Mo2RhPt (P3m1)

This crystal was derived from Ru2RhPt (P3m1; itself made from Ru by substitution) by replacing Ru by Mo.

We optimised the atoms and lattice with plane-wave PBEsol in GPAW, keeping the symmetry. For comparison we relaxed it with the machine-learned potential MACE-MPA-0.

Computing times, on virtual CPUs of a shared server
Method | k-points | One run
PBEsol (GPAW) | 16×16×2 | 2.6 min on 8 CPUs
r2SCAN (VASP) | 16×16×2 | not given
MACE-MPA-0 | n/a | under 1 s on 1 CPU
One run is the wall time to compute the 8-atom cell from scratch, at fixed geometry with those k-points, plus any analysis of its bands, orbitals and charges, which differs between methods.

A machine-learned potential finds that this structure, once disturbed, distorts and gains at least 62 meV per atom. The density of states is a broadened average over interpolated bands, and can be 20% or more from the value at the Fermi level itself.

Property | Method and value
Formation energy (eV/atom) | PBEsol gives 0.010, MACE-MPA-0 gives 0.017
Volume per atom (Å³) | PBEsol gives 14.85, MACE-MPA-0 gives 15.38
Density of states at E_F (states/eV per atom) | PBEsol gives 1.09

It has no band gap in PBEsol, and the states at the Fermi level are mainly Mo d, Rh d and Pt d.

At 0 K, MACE-MPA-0 finds it unstable, with imaginary vibration at the zone centre (down to 48i cm⁻¹).

data_Mo2RhPt
_symmetry_space_group_name_H-M 'P3m1'
_symmetry_Int_Tables_number 156
_cell_length_a 2.75
_cell_length_b 2.75
_cell_length_c 18.145
_cell_angle_alpha 90
_cell_angle_beta 90
_cell_angle_gamma 120
loop_
_atom_site_label
_atom_site_fract_x
_atom_site_fract_y
_atom_site_fract_z
Mo1 0.6667 0.3333 0.1806
Mo2 0.3333 0.6667 0.3141
Mo3 0.6667 0.3333 0.4463
Mo4 0.6667 0.3333 0.6882
Rh1 0.3333 0.6667 0.5681
Rh2 0.6667 0.3333 0.9342
Pt1 0.3333 0.6667 0.0603
Pt2 0.3333 0.6667 0.8081